Relaxed structures: Ga4AsP3

In Ga4AsP3, every As atom was replaced by N or Sb. Each began in the structure of Ga4AsP3, and the atoms and the lattice relaxed within its symmetry.

Ga4SbP3 (P-43m), held on the lattice of Ga4AsP3, relaxed in PBEsol (VASP):
{"group": "P-43m", "cell": {"a": 5.492}, "sites": [["Ga", "4e", 0.2632, 0.2632, 0.2632], ["P", "3c", 0, 0.5, 0.5], ["Sb", "1a", 0, 0, 0]]}
